Relaxed structures: NaLaTi2O6

In NaLaTi2O6, every Ti atom was replaced by Zr or Hf. Each began in the structure of NaLaTi2O6, and the atoms and the lattice relaxed within its symmetry.

NaLaZr2O6 (P4/mmm), unstable to distortion according to a learned potential, relaxed in PBE (GPAW):
{"group": "P4/mmm", "cell": {"a": 4.102, "c": 8.356}, "sites": [["La", "1b", 0, 0, 0.5], ["Na", "1a", 0, 0, 0], ["O", "1c", 0.5, 0.5, 0], ["O", "1d", 0.5, 0.5, 0.5], ["O", "4i", 0, 0.5, 0.2822], ["Zr", "2h", 0.5, 0.5, 0.2463]]}

NaLaHf2O6 (P4/mmm), unstable to distortion according to a learned potential, relaxed in PBE (GPAW):
{"group": "P4/mmm", "cell": {"a": 4.101, "c": 8.325}, "sites": [["Hf", "2h", 0.5, 0.5, 0.2463], ["La", "1b", 0, 0, 0.5], ["Na", "1a", 0, 0, 0], ["O", "1c", 0.5, 0.5, 0], ["O", "1d", 0.5, 0.5, 0.5], ["O", "4i", 0, 0.5, 0.2808]]}

NaLaHf2O6 (P4/mmm), held on the lattice of NaLaTi2O6, relaxed in PBE (GPAW):
{"group": "P4/mmm", "cell": {"a": 3.895, "c": 7.877}, "sites": [["Hf", "2h", 0.5, 0.5, 0.2438], ["La", "1b", 0, 0, 0.5], ["Na", "1a", 0, 0, 0], ["O", "1c", 0.5, 0.5, 0], ["O", "1d", 0.5, 0.5, 0.5], ["O", "4i", 0, 0.5, 0.2811]]}
